Relaxed structures: SrPd6Sb4

One point defect at a time was put into SrPd6Sb4: Pd vacancy (11-fold site); Pd-on-Sb antisite (9-fold site). The perfect cell has 33 atoms. Its lattice was held, and the atoms relaxed.

SrPd6Sb4 (P-6m2), relaxed in r2SCAN (our DFT code):
{"group": "P-6m2", "cell": {"a": 7.688, "c": 4.279}, "sites": [["Pd", "3j", 0.54, 0.0801, 0], ["Pd", "3k", 0.2053, 0.4105, 0.5], ["Sb", "1c", "1/3", "2/3", 0], ["Sb", "3k", 0.3802, 0.1901, 0.5], ["Sr", "1a", 0, 0, 0]]}

SrPd6Sb4 (P-6m2), relaxed in GAM (VASP):
{"group": "P-6m2", "cell": {"a": 7.711, "c": 4.398}, "sites": [["Pd", "3j", 0.5377, 0.0753, 0], ["Pd", "3k", 0.2074, 0.4148, 0.5], ["Sb", "1c", "1/3", "2/3", 0], ["Sb", "3k", 0.3904, 0.1952, 0.5], ["Sr", "1a", 0, 0, 0]]}

A neutral Pd vacancy (11-fold site) in SrPd6Sb4 (P-6m2), 33-atom cell, relaxed in r2SCAN (our DFT code):
32
Lattice="-7.6884 0 -4.2787 3.8442 6.6584 -4.2787 3.8442 -6.6584 -4.2787" pbc="T T T"
Sr -3.828 -6.64 -8.564
Pd 1.386 -3.596 -8.554
Sb -3.713 -2.295 -8.557
Sb 3.798 -2.226 -8.56
Sr -0.007 -0.023 -8.551
Pd -3.843 0.506 -8.555
Pd 3.831 0.523 -8.555
Pd -2.382 3.079 -8.56
Pd 2.371 3.062 -8.555
Pd 3.857 -3.931 -6.455
Pd -5.304 -1.369 -6.521
Pd 5.31 -1.358 -6.468
Sb -1.643 -5.386 -6.421
Sb 1.639 -5.381 -6.423
Pd -3.857 -3.92 -6.369
Sb 0.017 -2.559 -6.415
Pd -2.356 -1.374 -6.381
Sb -5.464 1.265 -6.421
Sb -2.209 1.271 -6.413
Sb 2.191 1.252 -6.414
Sb 5.487 1.271 -6.418
Pd 0.005 2.735 -6.433
Sb -3.846 4.116 -6.415
Sb 3.855 4.135 -6.422
Pd -1.486 5.297 -6.418
Pd 1.478 5.286 -6.403
Pd 2.378 -1.381 -6.316
Pd 1.484 -3.584 -4.281
Sb -3.862 -2.176 -4.276
Sr -0.007 0.004 -4.279
Pd -3.882 0.598 -4.282
Pd 2.378 3.074 -4.281

A neutral Pd vacancy (11-fold site) in SrPd6Sb4 (P-6m2), 33-atom cell, relaxed in PBEsol (VASP):
32
Lattice="-7.6121 0 -4.2462 3.8061 6.5923 -4.2462 3.8061 -6.5923 -4.2462" pbc="T T T"
Pd 1.396 -3.561 -8.489
Sb -3.641 -2.293 -8.492
Sb 3.755 -2.19 -8.495
Sr 0.004 -0.009 -8.489
Pd -3.805 0.485 -8.487
Pd 3.792 0.525 -8.494
Pd -2.365 3.046 -8.491
Pd 2.337 3.04 -8.494
Pd -5.247 -1.357 -6.49
Sb -1.624 -5.317 -6.391
Sb 1.625 -5.33 -6.371
Pd 3.815 -3.888 -6.417
Sb 0.012 -2.536 -6.379
Pd 5.252 -1.341 -6.424
Sb 2.172 1.245 -6.361
Sb -5.41 1.258 -6.36
Sb -2.184 1.258 -6.368
Sb 5.424 1.263 -6.369
Pd 0.004 2.716 -6.377
Sb 3.814 4.089 -6.378
Pd -1.478 5.248 -6.369
Pd 1.456 5.231 -6.362
Pd -3.825 -3.878 -6.315
Pd -2.337 -1.36 -6.322
Sb -3.82 4.065 -6.347
Pd 2.358 -1.369 -6.249
Pd 1.484 -3.54 -4.252
Sb -3.838 -2.157 -4.244
Sr -7.602 0.001 -4.249
Sr -0.004 0.003 -4.246
Pd -3.83 0.571 -4.25
Pd 2.342 3.048 -4.245

A neutral Pd vacancy (11-fold site) in SrPd6Sb4 (P-6m2), 33-atom cell, relaxed in GAM (VASP):
32
Lattice="-7.7114 0 -4.398 3.8557 6.6783 -4.398 3.8557 -6.6783 -4.398" pbc="T T T"
Sb -3.692 -2.321 -8.796
Sb 3.825 -2.186 -8.803
Sr 0.041 0.038 -8.803
Pd 3.827 0.537 -8.82
Pd -2.407 3.096 -8.772
Pd 2.339 3.095 -8.797
Sb -0.05 4.459 -8.789
Pd 3.853 -3.911 -6.666
Pd -5.297 -1.38 -6.703
Pd 5.287 -1.337 -6.652
Sb 1.605 -5.372 -6.592
Sb -1.594 -5.343 -6.65
Sb 0.011 -2.635 -6.624
Sb -5.424 1.308 -6.57
Sb -2.257 1.296 -6.602
Sb 2.259 1.298 -6.582
Sb 5.417 1.325 -6.597
Pd 0 2.776 -6.58
Sb 3.861 4.073 -6.612
Pd -1.479 5.306 -6.597
Pd 1.452 5.291 -6.614
Pd -3.91 -3.911 -6.542
Pd -2.398 -1.382 -6.528
Pd 2.402 -1.401 -6.491
Sb -3.881 4.052 -6.544
Pd 1.52 -3.553 -4.417
Sr 0.021 -0.012 -4.398
Pd -3.829 0.497 -4.401
Pd 3.837 0.46 -4.379
Pd -2.345 3.068 -4.395
Pd 2.345 3.105 -4.397
Sr 3.843 6.624 -4.391

A neutral Pd-on-Sb antisite (9-fold site) in SrPd6Sb4 (P-6m2), 33-atom cell, relaxed in r2SCAN (our DFT code):
{"group": "R32", "cell": {"a": 13.317, "c": 12.836}, "sites": [["Pd", "3b", 0, 0, 0.5], ["Pd", "9d", 0, 0.8705, 0], ["Pd", "9e", 0, 0.213, 0.5], ["Pd", "18f", 0.0027, 0.873, 0.3273], ["Pd", "18f", 0.0031, 0.2056, 0.8345], ["Sb", "6c", 0, 0, 0.1652], ["Sb", "9d", 0, 0.475, 0], ["Sb", "18f", 0.0034, 0.479, 0.3332], ["Sr", "9e", 0, 0.6702, 0.5]]}

A neutral Pd-on-Sb antisite (9-fold site) in SrPd6Sb4 (P-6m2), 33-atom cell, relaxed in PBEsol (VASP):
{"group": "R32", "cell": {"a": 13.185, "c": 12.739}, "sites": [["Pd", "3b", 0, 0, 0.5], ["Pd", "9d", 0, 0.8712, 0], ["Pd", "9e", 0, 0.2102, 0.5], ["Pd", "18f", 0.002, 0.2054, 0.834], ["Pd", "18f", 0.0021, 0.8733, 0.3286], ["Sb", "6c", 0, 0, 0.1654], ["Sb", "9d", 0, 0.4754, 0], ["Sb", "18f", 0.0028, 0.4782, 0.3331], ["Sr", "9e", 0, 0.67, 0.5]]}

A neutral Pd-on-Sb antisite (9-fold site) in SrPd6Sb4 (P-6m2), 33-atom cell, relaxed in GAM (VASP):
{"group": "R32", "cell": {"a": 13.357, "c": 13.194}, "sites": [["Pd", "3a", 0, 0, 0], ["Pd", "9d", 0, 0.2116, 0], ["Pd", "9e", 0, 0.873, 0.5], ["Pd", "18f", 0.0022, 0.874, 0.8246], ["Pd", "18f", 0.0023, 0.2035, 0.3346], ["Sb", "6c", 0, 0, 0.3362], ["Sb", "9e", 0, 0.47, 0.5], ["Sb", "18f", 0.0028, 0.4727, 0.8336], ["Sr", "9d", 0, 0.6712, 0]]}
